Crystal record: Mo5Cr2 (Fmmm)

The starting structure is that of Mo (Im-3m), with 2/7 of the Mo replaced by Cr in one ordered arrangement.

How was it computed?
The geometry is from PBEsol (VASP, 500 eV cutoff) under symmetry constraints. Single-point runs followed with r2SCAN (VASP). Values from the machine-learned potential MACE-MPA-0 follow a separate relaxation.

Computing times, on virtual CPUs of a shared server
Method | k-points | One run
PBEsol (VASP) | 14×14×14 | 2.7 min on 12 CPUs
r2SCAN (VASP) | 14×14×14 | 11 min on 12 CPUs
MACE-MPA-0 | n/a | under 1 s on 1 CPU
One run is the wall time to compute the 7-atom cell from scratch, at fixed geometry with those k-points, plus any analysis of its bands, orbitals and charges, which differs between methods.

The density of states is a broadened average over interpolated bands, and can be 20% or more from the value at the Fermi level itself. The properties listed below are for a state with no moment on Cr. The k-mesh alone can make changes of about 3% in the density of states, so its trend here is hardly resolved.

Where are the atoms?
data_Mo5Cr2
_symmetry_space_group_name_H-M 'Fmmm'
_symmetry_Int_Tables_number 69
_cell_length_a 3.072
_cell_length_b 4.35
_cell_length_c 29.879
_cell_angle_alpha 90
_cell_angle_beta 90
_cell_angle_gamma 90
loop_
_atom_site_label
_atom_site_fract_x
_atom_site_fract_y
_atom_site_fract_z
Cr1 0 0 0.4315
Mo1 0 0 0
Mo2 0 0 0.1367
Mo3 0 0 0.2878

What is known of its stability?
At 0 K, MACE-MPA-0 finds no imaginary vibration at the zone centre. In PBEsol it is unstable against its elements.

What does the calculation predict?
Property | PBEsol | MACE-MPA-0 | r2SCAN
Formation energy (eV/atom) | 0.078 | 0.068 | n/a
Volume per atom (Å³) | 14.26 | 14.70 | n/a
Bulk modulus (GPa) | n/a | 299 | n/a
Density of states at E_F (states/eV per atom) | 0.74 | n/a | 0.66

It has no band gap in PBEsol, and the states at the Fermi level are mainly Mo d and Cr d.